Relaxed structures: MgCd2Zn2Se5

Films of MgCd2Zn2Se5 with (11-20) faces were cut to different thicknesses. Each has the bulk's composition, and bare surfaces. Indices refer to the conventional cell of the ordered crystal (R3m). The in-plane lattice was held at the bulk's, and all atoms relaxed.

MgCd2Zn2Se5 (R3m), relaxed in HSE06:
{"group": "R3m", "cell": {"a": 4.186, "c": 51.563}, "sites": [["Cd", "3a", 0, 0, 0.2018], ["Cd", "3a", 0, 0, 0.7975], ["Mg", "3a", 0, 0, 0.6032], ["Se", "3a", 0, 0, 0.0492], ["Se", "3a", 0, 0, 0.2532], ["Se", "3a", 0, 0, 0.4447], ["Se", "3a", 0, 0, 0.6533], ["Se", "3a", 0, 0, 0.8488], ["Zn", "3a", 0, 0, 0.0014], ["Zn", "3a", 0, 0, 0.3969]]}

MgCd2Zn2Se5 (R3m), relaxed in PBEsol:
{"group": "R3m", "cell": {"a": 4.144, "c": 51.127}, "sites": [["Cd", "3a", 0, 0, 0.2017], ["Cd", "3a", 0, 0, 0.7974], ["Mg", "3a", 0, 0, 0.6034], ["Se", "3a", 0, 0, 0.0494], ["Se", "3a", 0, 0, 0.2529], ["Se", "3a", 0, 0, 0.4444], ["Se", "3a", 0, 0, 0.6538], ["Se", "3a", 0, 0, 0.8485], ["Zn", "3a", 0, 0, 0.0016], ["Zn", "3a", 0, 0, 0.3968]]}

MgCd2Zn2Se5 (R3m), relaxed in r2SCAN+D3(BJ)-ATM:
{"group": "R3m", "cell": {"a": 4.15, "c": 51.275}, "sites": [["Cd", "3a", 0, 0, 0.2021], ["Cd", "3a", 0, 0, 0.7974], ["Mg", "3a", 0, 0, 0.6035], ["Se", "3a", 0, 0, 0.0492], ["Se", "3a", 0, 0, 0.2534], ["Se", "3a", 0, 0, 0.4442], ["Se", "3a", 0, 0, 0.6536], ["Se", "3a", 0, 0, 0.8486], ["Zn", "3a", 0, 0, 0.0015], ["Zn", "3a", 0, 0, 0.3966]]}

The (11-20) surface of MgCd2Zn2Se5 (R3m), 4.1 Å film, relaxed in HSE06:
20
Lattice="17.3569 -0.0036 0 -1.0081 7.1801 0 0 0 15.0723" pbc="T T F"
Se 8.986 2.629 6.176
Se 4.81 6.816 6.207
Se 12.167 5.611 6.292
Se 16.266 1.433 6.469
Se 1.922 4.076 6.463
Cd 6.686 1.897 7.136
Cd 9.853 4.856 7.193
Zn 2.687 6.249 7.174
Mg 14.045 0.556 7.304
Zn -0.269 3.555 7.286
Mg 13.541 4.146 7.768
Zn -0.773 7.145 7.786
Cd 10.357 1.266 7.88
Zn 3.191 2.659 7.898
Cd 6.182 5.487 7.937
Se 2.426 0.486 8.609
Se 15.762 5.023 8.603
Se 12.671 2.021 8.78
Se 5.314 3.226 8.865
Se 8.482 6.219 8.897

The (11-20) surface of MgCd2Zn2Se5 (R3m), 4.1 Å film, relaxed in PBEsol:
20
Lattice="17.2095 0 0 -0.998 7.1084 0 0 0 15.0723" pbc="T T F"
Se 8.914 2.575 6.175
Se 12.07 5.497 6.25
Se 4.758 6.762 6.203
Se 16.104 1.495 6.471
Se 1.893 4.069 6.466
Cd 6.635 1.882 7.167
Cd 9.787 4.778 7.209
Zn 2.661 6.216 7.19
Zn -0.274 3.585 7.313
Mg 13.957 0.46 7.365
Mg 13.458 4.014 7.707
Zn 0.225 0.031 7.759
Cd 10.286 1.224 7.863
Zn 3.16 2.661 7.882
Cd 6.136 5.436 7.905
Se 2.392 0.515 8.606
Se 15.605 5.049 8.601
Se 12.569 1.942 8.822
Se 5.257 3.208 8.869
Se 8.415 6.13 8.898

The (11-20) surface of MgCd2Zn2Se5 (R3m), 4.1 Å film, relaxed in r2SCAN:
20
Lattice="17.3241 0.0019 0 -1.0039 7.1504 0 0 0 15.0723" pbc="T T F"
Se 8.952 2.632 6.162
Se 4.791 6.784 6.191
Se 12.135 5.602 6.295
Se 16.249 1.437 6.485
Se 1.929 4.053 6.474
Cd 6.667 1.883 7.15
Cd 9.828 4.843 7.212
Zn 2.691 6.215 7.175
Mg 14.026 0.56 7.319
Zn -0.249 3.539 7.295
Mg 13.524 4.135 7.753
Zn -0.751 7.114 7.777
Cd 10.33 1.267 7.861
Zn 3.193 2.64 7.897
Cd 6.165 5.459 7.923
Se 2.431 0.477 8.598
Se 15.747 5.012 8.588
Se 12.637 2.026 8.777
Se 5.293 3.209 8.881
Se 8.45 6.207 8.91

The (11-20) surface of MgCd2Zn2Se5 (R3m), 4.1 Å film, relaxed in r2SCAN+D3(BJ)-ATM:
20
Lattice="17.2589 0.0034 0 -0.9995 7.1188 0 0 0 15.0723" pbc="T T F"
Se 8.918 2.623 6.152
Se 4.775 6.757 6.18
Se 12.093 5.571 6.283
Se 16.186 1.433 6.473
Se 1.923 4.033 6.464
Cd 6.641 1.881 7.151
Cd 9.79 4.826 7.213
Zn 2.682 6.191 7.173
Mg 13.975 0.55 7.323
Zn -0.25 3.527 7.296
Mg 13.476 4.11 7.749
Zn -0.75 7.086 7.777
Cd 10.29 1.267 7.859
Zn 3.181 2.631 7.899
Cd 6.141 5.44 7.921
Se 2.422 0.473 8.608
Se 15.686 4.992 8.599
Se 12.593 2.012 8.789
Se 5.274 3.197 8.892
Se 8.419 6.182 8.92

The (11-20) surface of MgCd2Zn2Se5 (R3m), 6.2 Å film, relaxed in HSE06:
30
Lattice="17.3569 -0.0036 0 -1.0081 7.1801 0 0 0 17.1445" pbc="T T F"
Se 9.155 2.481 6.21
Se 4.86 6.717 6.239
Se 12.376 5.47 6.343
Se 16.461 1.189 6.465
Se 2.005 3.973 6.466
Mg 14.03 0.659 6.832
Cd 6.689 1.929 6.754
Cd 9.907 4.884 6.786
Zn -0.265 3.444 7.002
Zn 2.625 6.246 6.96
Zn 17.305 0.181 8.572
Se 2.444 0.465 8.572
Cd 10.036 1.621 8.572
Se 12.724 1.969 8.572
Zn 2.869 2.979 8.572
Se 5.344 3.247 8.572
Mg 13.259 4.503 8.572
Se 15.847 4.852 8.572
Cd 5.821 5.859 8.572
Se 8.493 6.191 8.572
Zn -0.265 3.444 10.143
Zn 2.625 6.246 10.184
Mg 14.03 0.659 10.313
Cd 6.689 1.929 10.391
Cd 9.907 4.884 10.358
Se 16.461 1.189 10.679
Se 2.005 3.973 10.679
Se 12.376 5.47 10.802
Se 9.155 2.481 10.934
Se 4.86 6.717 10.905

The (11-20) surface of MgCd2Zn2Se5 (R3m), 6.2 Å film, relaxed in PBEsol:
30
Lattice="17.2095 0 0 -0.998 7.1084 0 0 0 17.1445" pbc="T T F"
Se 9.078 2.45 6.212
Se 4.816 6.642 6.24
Se 12.268 5.398 6.324
Se 16.355 1.183 6.471
Se 2.001 3.934 6.477
Mg 13.918 0.654 6.847
Cd 6.642 1.897 6.809
Cd 9.825 4.829 6.842
Zn 2.617 6.179 7.015
Zn -0.241 3.407 7.057
Zn 17.153 0.196 8.572
Se 2.415 0.476 8.572
Cd 9.924 1.631 8.572
Se 12.588 1.951 8.572
Zn 2.829 2.957 8.572
Se 5.278 3.226 8.572
Mg 13.128 4.472 8.572
Se 15.715 4.828 8.572
Cd 5.743 5.821 8.572
Se 8.393 6.147 8.572
Zn -0.241 3.407 10.087
Zn 2.617 6.179 10.13
Mg 13.918 0.654 10.297
Cd 6.642 1.897 10.336
Cd 9.825 4.829 10.302
Se 16.355 1.183 10.673
Se 2.001 3.934 10.668
Se 12.268 5.398 10.82
Se 9.078 2.45 10.933
Se 4.816 6.642 10.904

The (11-20) surface of MgCd2Zn2Se5 (R3m), 6.2 Å film, relaxed in r2SCAN:
30
Lattice="17.3241 0.0019 0 -1.0039 7.1504 0 0 0 17.1445" pbc="T T F"
Se 9.139 2.468 6.202
Se 4.834 6.685 6.231
Se 12.359 5.45 6.344
Se 16.444 1.196 6.475
Se 2.004 3.957 6.477
Mg 14.009 0.668 6.829
Cd 6.68 1.916 6.772
Cd 9.895 4.865 6.808
Zn -0.247 3.425 7.035
Zn 2.625 6.213 6.989
Zn 17.276 0.191 8.572
Se 2.436 0.466 8.572
Cd 10.006 1.632 8.572
Se 12.697 1.964 8.572
Zn 2.858 2.966 8.572
Se 5.318 3.236 8.572
Mg 13.241 4.488 8.572
Se 15.827 4.846 8.572
Cd 5.785 5.85 8.572
Se 8.457 6.173 8.572
Zn -0.247 3.425 10.11
Zn 2.625 6.213 10.155
Mg 14.009 0.668 10.316
Cd 9.895 4.865 10.336
Cd 6.68 1.916 10.373
Se 16.444 1.196 10.669
Se 2.004 3.957 10.668
Se 12.359 5.45 10.801
Se 9.139 2.468 10.943
Se 4.834 6.685 10.913

The (11-20) surface of MgCd2Zn2Se5 (R3m), 6.2 Å film, relaxed in r2SCAN+D3(BJ)-ATM:
30
Lattice="17.2589 0.0034 0 -0.9995 7.1188 0 0 0 17.1445" pbc="T T F"
Se 9.111 2.454 6.198
Se 4.82 6.654 6.227
Se 12.318 5.422 6.342
Se 16.386 1.185 6.473
Se 2.001 3.935 6.474
Mg 13.954 0.668 6.828
Cd 6.655 1.913 6.773
Cd 9.855 4.849 6.81
Zn -0.247 3.409 7.035
Zn 2.615 6.188 6.989
Zn 17.208 0.19 8.572
Se 2.426 0.465 8.572
Cd 9.964 1.632 8.572
Se 12.647 1.955 8.572
Zn 2.845 2.953 8.572
Se 5.298 3.225 8.572
Mg 13.189 4.472 8.572
Se 15.766 4.825 8.572
Cd 5.757 5.833 8.572
Se 8.421 6.148 8.572
Zn -0.247 3.409 10.109
Zn 2.615 6.188 10.155
Mg 13.954 0.668 10.316
Cd 9.855 4.849 10.335
Cd 6.655 1.913 10.372
Se 16.386 1.185 10.672
Se 2.001 3.935 10.67
Se 12.318 5.422 10.803
Se 9.111 2.454 10.947
Se 4.82 6.654 10.917

The (11-20) surface of MgCd2Zn2Se5 (R3m), 8.3 Å film, relaxed in HSE06:
40
Lattice="17.3569 -0.0036 0 -1.0081 7.1801 0 0 0 19.2168" pbc="T T F"
Se 9.132 2.496 6.105
Se 4.815 6.746 6.139
Se 12.393 5.461 6.27
Se 16.482 1.196 6.475
Se 1.996 3.978 6.484
Cd 6.713 1.896 6.824
Cd 9.958 4.835 6.848
Mg 14.095 0.585 6.98
Zn -0.235 3.417 7.149
Zn 2.655 6.225 7.056
Cd 10.116 1.548 8.344
Cd 5.92 5.778 8.309
Mg 13.301 4.439 8.415
Zn 0.015 0.119 8.472
Zn 2.926 2.914 8.474
Se 12.76 1.931 8.647
Se 5.38 3.211 8.628
Se 8.547 6.152 8.595
Se 2.479 0.43 8.651
Se 15.866 4.821 8.665
Se 16.37 1.231 10.552
Se 9.051 2.562 10.621
Se 1.975 4.02 10.566
Se 12.256 5.521 10.569
Se 4.876 6.801 10.589
Zn -0.489 3.709 10.744
Zn 2.422 6.504 10.743
Mg 13.805 0.849 10.802
Cd 6.424 2.188 10.907
Cd 9.612 5.138 10.873
Zn -0.739 7.007 12.068
Zn 3.159 2.635 12.16
Mg 13.591 4.175 12.236
Cd 10.462 1.245 12.369
Cd 6.209 5.486 12.392
Se 2.5 0.388 12.733
Se 15.978 4.786 12.742
Se 12.897 1.871 12.946
Se 5.319 3.156 13.078
Se 8.628 6.086 13.112

The (11-20) surface of MgCd2Zn2Se5 (R3m), 8.3 Å film, relaxed in PBEsol:
40
Lattice="17.2095 0 0 -0.998 7.1084 0 0 0 19.2168" pbc="T T F"
Se 9.049 2.472 6.116
Se 4.765 6.681 6.144
Se 12.283 5.393 6.246
Se 16.373 1.189 6.497
Se 1.994 3.938 6.509
Cd 6.669 1.863 6.896
Cd 9.884 4.777 6.914
Mg 13.988 0.566 7.033
Zn 2.649 6.16 7.112
Zn -0.207 3.377 7.21
Cd 5.853 5.733 8.306
Cd 10.008 1.549 8.351
Mg 13.183 4.393 8.398
Zn 0.019 0.127 8.492
Zn 2.894 2.891 8.495
Se 8.456 6.1 8.612
Se 2.457 0.436 8.667
Se 12.626 1.907 8.679
Se 5.322 3.188 8.653
Se 15.742 4.789 8.682
Se 16.241 1.235 10.535
Se 1.958 3.99 10.55
Se 12.127 5.462 10.538
Se 8.955 2.546 10.605
Se 4.823 6.742 10.564
Zn -0.48 3.681 10.725
Zn 2.395 6.445 10.722
Mg 13.682 0.839 10.819
Cd 6.352 2.179 10.91
Cd 9.509 5.104 10.866
Zn -0.706 6.931 12.007
Zn 3.148 2.605 12.104
Mg 13.489 4.12 12.184
Cd 10.383 1.223 12.302
Cd 6.17 5.418 12.321
Se 2.493 0.384 12.708
Se 15.874 4.743 12.72
Se 12.782 1.839 12.97
Se 5.264 3.127 13.073
Se 8.55 6.026 13.101

The (11-20) surface of MgCd2Zn2Se5 (R3m), 8.3 Å film, relaxed in r2SCAN:
40
Lattice="17.3241 0.0019 0 -1.0039 7.1504 0 0 0 19.2168" pbc="T T F"
Se 9.111 2.486 6.095
Se 4.785 6.719 6.129
Se 12.377 5.438 6.273
Se 16.468 1.201 6.493
Se 1.998 3.962 6.505
Cd 6.705 1.88 6.852
Cd 9.949 4.811 6.874
Mg 14.076 0.591 6.978
Zn 2.657 6.195 7.082
Zn -0.215 3.397 7.181
Cd 10.09 1.556 8.341
Cd 5.893 5.763 8.3
Mg 13.284 4.424 8.419
Zn 0.021 0.123 8.485
Zn 2.915 2.903 8.489
Se 12.735 1.923 8.648
Se 5.354 3.2 8.638
Se 8.518 6.132 8.602
Se 2.473 0.43 8.653
Se 15.848 4.812 8.668
Se 16.35 1.237 10.549
Se 9.02 2.557 10.615
Se 1.971 4.006 10.564
Se 12.233 5.499 10.569
Se 4.852 6.775 10.579
Zn -0.481 3.698 10.732
Zn 2.413 6.478 10.727
Mg 13.786 0.849 10.798
Cd 6.395 2.188 10.917
Cd 9.588 5.131 10.875
Zn -0.717 6.973 12.036
Zn 3.159 2.619 12.135
Mg 13.574 4.166 12.239
Cd 10.451 1.236 12.343
Cd 6.203 5.456 12.365
Se 2.5 0.387 12.712
Se 15.966 4.776 12.724
Se 12.879 1.863 12.944
Se 5.287 3.144 13.088
Se 8.609 6.061 13.122

The (11-20) surface of MgCd2Zn2Se5 (R3m), 8.3 Å film, relaxed in r2SCAN+D3(BJ)-ATM:
40
Lattice="17.2589 0.0034 0 -0.9995 7.1188 0 0 0 19.2168" pbc="T T F"
Se 9.079 2.474 6.093
Se 4.769 6.691 6.125
Se 12.335 5.411 6.273
Se 16.41 1.191 6.492
Se 1.994 3.941 6.505
Cd 6.68 1.877 6.863
Cd 9.911 4.793 6.886
Mg 14.022 0.59 6.984
Zn 2.648 6.169 7.087
Zn -0.213 3.381 7.188
Cd 10.052 1.553 8.34
Cd 5.869 5.742 8.297
Mg 13.234 4.406 8.419
Zn 0.019 0.121 8.487
Zn 2.902 2.89 8.492
Se 5.334 3.188 8.647
Se 8.484 6.108 8.611
Se 2.463 0.429 8.658
Se 12.686 1.916 8.656
Se 15.787 4.791 8.674
Se 16.287 1.232 10.543
Se 8.984 2.548 10.606
Se 1.963 3.988 10.559
Se 12.187 5.475 10.561
Se 4.834 6.748 10.57
Zn -0.481 3.68 10.73
Zn 2.402 6.449 10.724
Mg 13.733 0.847 10.798
Cd 6.369 2.183 10.92
Cd 9.552 5.113 10.877
Zn -0.713 6.94 12.029
Zn 3.148 2.609 12.129
Mg 13.523 4.149 12.233
Cd 10.411 1.234 12.331
Cd 6.18 5.436 12.354
Se 2.494 0.381 12.712
Se 15.91 4.751 12.725
Se 12.835 1.851 12.944
Se 5.269 3.132 13.092
Se 8.579 6.034 13.124
